Crystal record: Pt2Cd3InZn2 (I4mm)

This crystal was modelled from PtCd2Zn (P4/mmm; itself made from AgCd by substitution) by replacing 25% of the Cd by In in an ordered pattern.

PBEsol: plane-wave DFT (VASP), gave the structure
PET-MAD-S 1.6: machine-learned potential, relaxed for itself

Computing times, on virtual CPUs of a shared server
Method | k-points | One run
PBEsol (VASP) | 7×7×7 | 3.6 min on 1 CPU
PET-MAD-S 1.6 | n/a | under 1 s on 1 CPU
One run is the wall time to compute the 8-atom cell from scratch, at fixed geometry with those k-points, plus any analysis of its bands, orbitals and charges, which differs between methods.

The density of states is a broadened average over interpolated bands, and can be 20% or more from the value at the Fermi level itself.

The crystal is tetragonal (I4mm). Its primitive cell in extended XYZ format, in Å:
8
Lattice="0 -3.5318 3.5318 0 -3.5318 -3.5318 5.6008 3.5318 0" pbc="T T T"
Zn 5.572 -3.532 0
Zn 5.572 0 0
In 1.462 -1.766 -1.766
Cd 1.416 -1.766 1.766
Cd 4.238 -1.766 -1.766
Cd 4.186 -1.766 1.766
Pt 2.779 0 0
Pt 2.779 -3.532 0

Method | Formation energy (eV/atom) | Volume per atom (Å³) | Bulk modulus (GPa) | Density of states within 0.4 eV of E_F (states/eV per atom)
PBEsol | −0.163 | 17.47 | n/a | 0.30
PET-MAD-S 1.6 | −0.201 | 17.62 | 101 | n/a

It has no band gap in PBEsol.

At 0 K, PET-MAD-S 1.6 finds it unstable, with imaginary vibration in a supercell of 64 atoms (down to 28i cm⁻¹). Its PBEsol energy of mixing from PtCd2Zn and PtIn2Zn in the P4/mmm structure is −31 meV/atom.